Computed properties of Cd2Hg3Te5 (I-4m2)

Cd2Hg3Te5 was derived from Cd2Zn3Te5 (I-4m2; itself made from ZnTe by substitution) by replacing Zn by Hg.

VASP relaxed the cell in r2SCAN, with PBE PAW potentials (Cd, Te, Hg), a 450 eV cutoff, Gaussian smearing of 0.02 eV. That geometry also served for the hybrid HSE06 (VASP). A copy was also relaxed with PBEsol (VASP).

Computing times, on virtual CPUs of a shared AMD EPYC server
Method | k-points | One run
r2SCAN (VASP) | 6×6×6 | 3.2 min on 12 CPUs
PBEsol (VASP) | 6×6×6 | 2.8 min on 2 CPUs
SCAN+rVV10 (VASP) | 6×6×6 | 10 min on 4 CPUs
revTPSS (VASP) | 6×6×6 | 7.2 min on 16 CPUs
r2SCANh (VASP) | 3×3×3 | 7.9 min on 8 CPUs
HSE06 (VASP) | 3×3×3 | 8 min on 8 CPUs
One run is the wall time to compute the 10-atom cell from scratch, at fixed geometry with those k-points, plus any analysis of its bands, orbitals and charges, which differs between methods.

Spin-orbit coupling is left out of the properties listed below, though the crystal holds Hg and Te.

The crystal is tetragonal (I-4m2). Its primitive cell in extended XYZ format, in Å:
10
Lattice="0 -4.6528 0 -4.6528 0 0 2.3264 -2.3264 -16.3747" pbc="T T T"
Hg -2.326 -2.326 0
Hg -2.326 -2.326 -6.549
Hg 0 -4.653 -9.825
Cd 0 -4.653 -3.273
Cd -2.326 -2.326 -13.102
Te -2.326 -4.653 -1.644
Te 0 -2.326 -4.902
Te -2.326 -4.653 -8.187
Te 0 -2.326 -11.472
Te -2.326 -4.653 -14.73

Cd has 4 Te at 2.84 Å; Hg has 4 Te at 2.85 Å.

Method | Band gap (eV) | Formation energy (eV/atom) | Volume per atom (Å³) | Highest TO phonon at Γ (cm⁻¹)
r2SCAN | 0.10 | −0.338 | 35.45 | n/a
HSE06 | 0.47 | n/a | n/a | n/a
PBEsol | 0.00 | −0.235 | 34.46 | 152

The r2SCAN gap is so narrow that the bands may be crossed or inverted. The force field Stillinger-Weber disagrees on the highest TO phonon at Γ, giving 193 cm⁻¹.

At 0 K, PBEsol finds a vibration that is very soft or unstable, though local-orbital WC in the program SIESTA finds no imaginary vibration at the zone centre.